Relaxed structures: In2Al4N5As

In In2Al4N5As, one In atom in 6 (site 1 of 2) was replaced by Zn, Ga or Cd. All runs used one cell of 36 atoms, in which the atoms and the lattice relaxed.

In2Al4N5As (P3m1), relaxed in r2SCAN (our DFT code):
{"group": "P3m1", "cell": {"a": 3.362, "c": 16.954}, "sites": [["Al", "1b", "1/3", "2/3", 0.0037], ["Al", "1b", "1/3", "2/3", 0.3229], ["Al", "1b", "1/3", "2/3", 0.6856], ["Al", "1c", "2/3", "1/3", 0.4664], ["As", "1b", "1/3", "2/3", 0.5404], ["In", "1c", "2/3", "1/3", 0.164], ["In", "1c", "2/3", "1/3", 0.8454], ["N", "1b", "1/3", "2/3", 0.2137], ["N", "1b", "1/3", "2/3", 0.8934], ["N", "1c", "2/3", "1/3", 0.0348], ["N", "1c", "2/3", "1/3", 0.3559], ["N", "1c", "2/3", "1/3", 0.7139]]}

In2Al4N5As (P3m1), relaxed in SOGGA (VASP):
{"group": "P3m1", "cell": {"a": 3.347, "c": 16.964}, "sites": [["Al", "1b", "1/3", "2/3", 0.0042], ["Al", "1b", "1/3", "2/3", 0.3224], ["Al", "1b", "1/3", "2/3", 0.6873], ["Al", "1c", "2/3", "1/3", 0.4652], ["As", "1b", "1/3", "2/3", 0.5417], ["In", "1c", "2/3", "1/3", 0.1633], ["In", "1c", "2/3", "1/3", 0.8455], ["N", "1b", "1/3", "2/3", 0.2128], ["N", "1b", "1/3", "2/3", 0.8936], ["N", "1c", "2/3", "1/3", 0.0348], ["N", "1c", "2/3", "1/3", 0.3545], ["N", "1c", "2/3", "1/3", 0.7147]]}

In2Al4N5As (P3m1), relaxed in r2SCAN+SOC (our DFT code):
{"group": "P3m1", "cell": {"a": 3.362, "c": 16.954}, "sites": [["Al", "1b", "1/3", "2/3", 0.0037], ["Al", "1b", "1/3", "2/3", 0.3229], ["Al", "1b", "1/3", "2/3", 0.6857], ["Al", "1c", "2/3", "1/3", 0.4664], ["As", "1b", "1/3", "2/3", 0.5404], ["In", "1c", "2/3", "1/3", 0.164], ["In", "1c", "2/3", "1/3", 0.8454], ["N", "1b", "1/3", "2/3", 0.2136], ["N", "1b", "1/3", "2/3", 0.8934], ["N", "1c", "2/3", "1/3", 0.0348], ["N", "1c", "2/3", "1/3", 0.3558], ["N", "1c", "2/3", "1/3", 0.7139]]}

Zn substituting for In (site 1 of 2) in In2Al4N5As (P3m1), 1 in 6, relaxed in r2SCAN (our DFT code):
{"group": "P31m", "cell": {"a": 5.762, "c": 16.969}, "sites": [["Al", "1a", 0, 0, 0.5347], ["Al", "2b", "1/3", "2/3", 0.5344], ["Al", "3c", 0, 0.666, 0.679], ["Al", "3c", 0, 0.6713, 0.3063], ["Al", "3c", 0, 0.6714, 0.0008], ["As", "3c", 0, 0.6669, 0.4565], ["In", "1a", 0, 0, 0.8382], ["In", "2b", "1/3", "2/3", 0.1513], ["In", "2b", "1/3", "2/3", 0.8402], ["N", "1a", 0, 0, 0.2827], ["N", "1a", 0, 0, 0.6446], ["N", "1a", 0, 0, 0.9649], ["N", "2b", "1/3", "2/3", 0.2841], ["N", "2b", "1/3", "2/3", 0.6442], ["N", "2b", "1/3", "2/3", 0.9677], ["N", "3c", 0, 0.6652, 0.7873], ["N", "3c", 0, 0.6812, 0.1095], ["Zn", "1a", 0, 0, 0.1527]]}

Zn substituting for In (site 1 of 2) in In2Al4N5As (P3m1), 1 in 6, relaxed in PBEsol (our DFT code):
{"group": "P31m", "cell": {"a": 5.753, "c": 16.974}, "sites": [["Al", "1a", 0, 0, 0.5351], ["Al", "2b", "1/3", "2/3", 0.5347], ["Al", "3c", 0, 0.3285, 0.0007], ["Al", "3c", 0, 0.3289, 0.305], ["Al", "3c", 0, 0.334, 0.6793], ["As", "3c", 0, 0.333, 0.4553], ["In", "1a", 0, 0, 0.8387], ["In", "2b", "1/3", "2/3", 0.151], ["In", "2b", "1/3", "2/3", 0.8408], ["N", "1a", 0, 0, 0.2818], ["N", "1a", 0, 0, 0.6453], ["N", "1a", 0, 0, 0.965], ["N", "2b", "1/3", "2/3", 0.2835], ["N", "2b", "1/3", "2/3", 0.6449], ["N", "2b", "1/3", "2/3", 0.968], ["N", "3c", 0, 0.3176, 0.11], ["N", "3c", 0, 0.3349, 0.788], ["Zn", "1a", 0, 0, 0.1533]]}

Zn substituting for In (site 1 of 2) in In2Al4N5As (P3m1), 1 in 6, relaxed in SOGGA (VASP):
{"group": "P31m", "cell": {"a": 5.741, "c": 16.951}, "sites": [["Al", "1a", 0, 0, 0.5353], ["Al", "2b", "1/3", "2/3", 0.535], ["Al", "3c", 0, 0.6659, 0.6793], ["Al", "3c", 0, 0.671, 0.3045], ["Al", "3c", 0, 0.6716, 0.0007], ["As", "3c", 0, 0.667, 0.4547], ["In", "1a", 0, 0, 0.8387], ["In", "2b", "1/3", "2/3", 0.1509], ["In", "2b", "1/3", "2/3", 0.841], ["N", "1a", 0, 0, 0.2816], ["N", "1a", 0, 0, 0.6456], ["N", "1a", 0, 0, 0.9651], ["N", "2b", "1/3", "2/3", 0.2833], ["N", "2b", "1/3", "2/3", 0.6452], ["N", "2b", "1/3", "2/3", 0.9682], ["N", "3c", 0, 0.665, 0.7882], ["N", "3c", 0, 0.6828, 0.1101], ["Zn", "1a", 0, 0, 0.1539]]}

Zn substituting for In (site 1 of 2) in In2Al4N5As (P3m1), 1 in 6, relaxed in r2SCAN+SOC (our DFT code):
{"group": "P31m", "cell": {"a": 5.761, "c": 16.967}, "sites": [["Al", "1a", 0, 0, 0.4653], ["Al", "2b", "1/3", "2/3", 0.4656], ["Al", "3c", 0, 0.3286, 0.9992], ["Al", "3c", 0, 0.3287, 0.6937], ["Al", "3c", 0, 0.334, 0.321], ["As", "3c", 0, 0.3331, 0.5436], ["In", "1a", 0, 0, 0.1618], ["In", "2b", "1/3", "2/3", 0.1598], ["In", "2b", "1/3", "2/3", 0.8487], ["N", "1a", 0, 0, 0.0351], ["N", "1a", 0, 0, 0.3554], ["N", "1a", 0, 0, 0.7173], ["N", "2b", "1/3", "2/3", 0.0323], ["N", "2b", "1/3", "2/3", 0.3558], ["N", "2b", "1/3", "2/3", 0.7159], ["N", "3c", 0, 0.3188, 0.8904], ["N", "3c", 0, 0.3347, 0.2126], ["Zn", "1a", 0, 0, 0.8473]]}

Zn substituting for In (site 1 of 2) in In2Al4N5As (P3m1), 1 in 6, relaxed in HSE06 (VASP):
{"group": "P31m", "cell": {"a": 5.754, "c": 16.94}, "sites": [["Al", "1a", 0, 0, 0.5351], ["Al", "2b", "1/3", "2/3", 0.5348], ["Al", "3c", 0, 0.3287, 0.3061], ["Al", "3c", 0, 0.3288, 0.0006], ["Al", "3c", 0, 0.334, 0.6794], ["As", "3c", 0, 0.3331, 0.4565], ["In", "1a", 0, 0, 0.8381], ["In", "2b", "1/3", "2/3", 0.151], ["In", "2b", "1/3", "2/3", 0.84], ["N", "1a", 0, 0, 0.2828], ["N", "1a", 0, 0, 0.645], ["N", "1a", 0, 0, 0.9646], ["N", "2b", "1/3", "2/3", 0.2837], ["N", "2b", "1/3", "2/3", 0.6447], ["N", "2b", "1/3", "2/3", 0.9671], ["N", "3c", 0, 0.3206, 0.1095], ["N", "3c", 0, 0.3346, 0.7878], ["Zn", "1a", 0, 0, 0.1521]]}

Ga substituting for In (site 1 of 2) in In2Al4N5As (P3m1), 1 in 6, relaxed in r2SCAN (our DFT code):
{"group": "P31m", "cell": {"a": 5.794, "c": 16.802}, "sites": [["Al", "1a", 0, 0, 0.5328], ["Al", "2b", "1/3", "2/3", 0.5313], ["Al", "3c", 0, 0.327, 0.9998], ["Al", "3c", 0, 0.3316, 0.3103], ["Al", "3c", 0, 0.3346, 0.6768], ["As", "3c", 0, 0.3316, 0.4567], ["Ga", "1a", 0, 0, 0.1545], ["In", "1a", 0, 0, 0.8358], ["In", "2b", "1/3", "2/3", 0.1533], ["In", "2b", "1/3", "2/3", 0.8389], ["N", "1a", 0, 0, 0.2761], ["N", "1a", 0, 0, 0.6442], ["N", "1a", 0, 0, 0.9657], ["N", "2b", "1/3", "2/3", 0.2843], ["N", "2b", "1/3", "2/3", 0.643], ["N", "2b", "1/3", "2/3", 0.9706], ["N", "3c", 0, 0.3086, 0.1118], ["N", "3c", 0, 0.3356, 0.7872]]}

Ga substituting for In (site 1 of 2) in In2Al4N5As (P3m1), 1 in 6, relaxed in PBEsol (our DFT code):
{"group": "P31m", "cell": {"a": 5.782, "c": 16.832}, "sites": [["Al", "1a", 0, 0, 0.5337], ["Al", "2b", "1/3", "2/3", 0.5322], ["Al", "3c", 0, 0.6654, 0.6773], ["Al", "3c", 0, 0.6688, 0.3091], ["Al", "3c", 0, 0.6725, 0.9994], ["As", "3c", 0, 0.6685, 0.4559], ["Ga", "1a", 0, 0, 0.1541], ["In", "1a", 0, 0, 0.8364], ["In", "2b", "1/3", "2/3", 0.1532], ["In", "2b", "1/3", "2/3", 0.8395], ["N", "1a", 0, 0, 0.2754], ["N", "1a", 0, 0, 0.6451], ["N", "1a", 0, 0, 0.9656], ["N", "2b", "1/3", "2/3", 0.2838], ["N", "2b", "1/3", "2/3", 0.6439], ["N", "2b", "1/3", "2/3", 0.9704], ["N", "3c", 0, 0.6644, 0.7879], ["N", "3c", 0, 0.6909, 0.1116]]}

Ga substituting for In (site 1 of 2) in In2Al4N5As (P3m1), 1 in 6, relaxed in SOGGA (VASP):
{"group": "P31m", "cell": {"a": 5.77, "c": 16.811}, "sites": [["Al", "1a", 0, 0, 0.4659], ["Al", "2b", "1/3", "2/3", 0.4674], ["Al", "3c", 0, 0.3274, 0.0007], ["Al", "3c", 0, 0.3311, 0.6913], ["Al", "3c", 0, 0.3346, 0.3226], ["As", "3c", 0, 0.3314, 0.5446], ["Ga", "1a", 0, 0, 0.846], ["In", "1a", 0, 0, 0.1635], ["In", "2b", "1/3", "2/3", 0.1603], ["In", "2b", "1/3", "2/3", 0.847], ["N", "1a", 0, 0, 0.0343], ["N", "1a", 0, 0, 0.3543], ["N", "1a", 0, 0, 0.725], ["N", "2b", "1/3", "2/3", 0.0295], ["N", "2b", "1/3", "2/3", 0.3557], ["N", "2b", "1/3", "2/3", 0.7165], ["N", "3c", 0, 0.3087, 0.8884], ["N", "3c", 0, 0.3357, 0.2119]]}

Ga substituting for In (site 1 of 2) in In2Al4N5As (P3m1), 1 in 6, relaxed in r2SCAN+SOC (our DFT code):
{"group": "P31m", "cell": {"a": 5.793, "c": 16.804}, "sites": [["Al", "1a", 0, 0, 0.5328], ["Al", "2b", "1/3", "2/3", 0.5314], ["Al", "3c", 0, 0.6654, 0.6769], ["Al", "3c", 0, 0.6685, 0.3103], ["Al", "3c", 0, 0.673, 0.9998], ["As", "3c", 0, 0.6684, 0.4567], ["Ga", "1a", 0, 0, 0.1544], ["In", "1a", 0, 0, 0.8358], ["In", "2b", "1/3", "2/3", 0.1533], ["In", "2b", "1/3", "2/3", 0.839], ["N", "1a", 0, 0, 0.2761], ["N", "1a", 0, 0, 0.6442], ["N", "1a", 0, 0, 0.9657], ["N", "2b", "1/3", "2/3", 0.2843], ["N", "2b", "1/3", "2/3", 0.643], ["N", "2b", "1/3", "2/3", 0.9706], ["N", "3c", 0, 0.6644, 0.7872], ["N", "3c", 0, 0.6913, 0.1118]]}

Cd substituting for In (site 1 of 2) in In2Al4N5As (P3m1), 1 in 6, relaxed in r2SCAN (our DFT code):
{"group": "P31m", "cell": {"a": 5.788, "c": 17.122}, "sites": [["Al", "1a", 0, 0, 0.4647], ["Al", "2b", "1/3", "2/3", 0.4638], ["Al", "3c", 0, 0.6666, 0.0026], ["Al", "3c", 0, 0.667, 0.3208], ["Al", "3c", 0, 0.6688, 0.6895], ["As", "3c", 0, 0.6652, 0.5411], ["Cd", "1a", 0, 0, 0.8436], ["In", "1a", 0, 0, 0.1618], ["In", "2b", "1/3", "2/3", 0.1623], ["In", "2b", "1/3", "2/3", 0.8483], ["N", "1a", 0, 0, 0.0358], ["N", "1a", 0, 0, 0.3558], ["N", "1a", 0, 0, 0.7076], ["N", "2b", "1/3", "2/3", 0.0366], ["N", "2b", "1/3", "2/3", 0.3552], ["N", "2b", "1/3", "2/3", 0.7143], ["N", "3c", 0, 0.659, 0.8954], ["N", "3c", 0, 0.6672, 0.2137]]}

Cd substituting for In (site 1 of 2) in In2Al4N5As (P3m1), 1 in 6, relaxed in PBEsol (our DFT code):
{"group": "P31m", "cell": {"a": 5.777, "c": 17.129}, "sites": [["Al", "1a", 0, 0, 0.4644], ["Al", "2b", "1/3", "2/3", 0.4634], ["Al", "3c", 0, 0.6669, 0.3206], ["Al", "3c", 0, 0.667, 0.0027], ["Al", "3c", 0, 0.6685, 0.6909], ["As", "3c", 0, 0.6651, 0.5423], ["Cd", "1a", 0, 0, 0.843], ["In", "1a", 0, 0, 0.1614], ["In", "2b", "1/3", "2/3", 0.1617], ["In", "2b", "1/3", "2/3", 0.8485], ["N", "1a", 0, 0, 0.0358], ["N", "1a", 0, 0, 0.3552], ["N", "1a", 0, 0, 0.7081], ["N", "2b", "1/3", "2/3", 0.0362], ["N", "2b", "1/3", "2/3", 0.3545], ["N", "2b", "1/3", "2/3", 0.7151], ["N", "3c", 0, 0.6607, 0.895], ["N", "3c", 0, 0.667, 0.213]]}

Cd substituting for In (site 1 of 2) in In2Al4N5As (P3m1), 1 in 6, relaxed in SOGGA (VASP):
{"group": "P31m", "cell": {"a": 5.765, "c": 17.112}, "sites": [["Al", "1a", 0, 0, 0.5359], ["Al", "2b", "1/3", "2/3", 0.5369], ["Al", "3c", 0, 0.667, 0.6795], ["Al", "3c", 0, 0.6671, 0.9973], ["Al", "3c", 0, 0.6683, 0.3087], ["As", "3c", 0, 0.665, 0.4572], ["Cd", "1a", 0, 0, 0.1574], ["In", "1a", 0, 0, 0.8387], ["In", "2b", "1/3", "2/3", 0.1515], ["In", "2b", "1/3", "2/3", 0.8384], ["N", "1a", 0, 0, 0.2921], ["N", "1a", 0, 0, 0.6451], ["N", "1a", 0, 0, 0.9643], ["N", "2b", "1/3", "2/3", 0.2847], ["N", "2b", "1/3", "2/3", 0.6459], ["N", "2b", "1/3", "2/3", 0.9638], ["N", "3c", 0, 0.6603, 0.1049], ["N", "3c", 0, 0.6671, 0.7871]]}

Cd substituting for In (site 1 of 2) in In2Al4N5As (P3m1), 1 in 6, relaxed in r2SCAN+SOC (our DFT code):
{"group": "P31m", "cell": {"a": 5.787, "c": 17.121}, "sites": [["Al", "1a", 0, 0, 0.4647], ["Al", "2b", "1/3", "2/3", 0.4638], ["Al", "3c", 0, 0.6666, 0.0026], ["Al", "3c", 0, 0.667, 0.3208], ["Al", "3c", 0, 0.6688, 0.6896], ["As", "3c", 0, 0.6652, 0.5411], ["Cd", "1a", 0, 0, 0.8436], ["In", "1a", 0, 0, 0.1618], ["In", "2b", "1/3", "2/3", 0.1623], ["In", "2b", "1/3", "2/3", 0.8483], ["N", "1a", 0, 0, 0.0358], ["N", "1a", 0, 0, 0.3558], ["N", "1a", 0, 0, 0.7076], ["N", "2b", "1/3", "2/3", 0.0366], ["N", "2b", "1/3", "2/3", 0.3552], ["N", "2b", "1/3", "2/3", 0.7144], ["N", "3c", 0, 0.659, 0.8954], ["N", "3c", 0, 0.6672, 0.2137]]}

Cd substituting for In (site 1 of 2) in In2Al4N5As (P3m1), 1 in 6, relaxed in HSE06 (VASP):
{"group": "P31m", "cell": {"a": 5.781, "c": 17.084}, "sites": [["Al", "1a", 0, 0, 0.4644], ["Al", "2b", "1/3", "2/3", 0.4634], ["Al", "3c", 0, 0.6665, 0.0026], ["Al", "3c", 0, 0.667, 0.3205], ["Al", "3c", 0, 0.6688, 0.6899], ["As", "3c", 0, 0.6651, 0.5412], ["Cd", "1a", 0, 0, 0.8441], ["In", "1a", 0, 0, 0.1619], ["In", "2b", "1/3", "2/3", 0.1624], ["In", "2b", "1/3", "2/3", 0.8488], ["N", "1a", 0, 0, 0.0361], ["N", "1a", 0, 0, 0.3554], ["N", "1a", 0, 0, 0.7079], ["N", "2b", "1/3", "2/3", 0.0369], ["N", "2b", "1/3", "2/3", 0.3547], ["N", "2b", "1/3", "2/3", 0.715], ["N", "3c", 0, 0.658, 0.8952], ["N", "3c", 0, 0.6672, 0.2131]]}
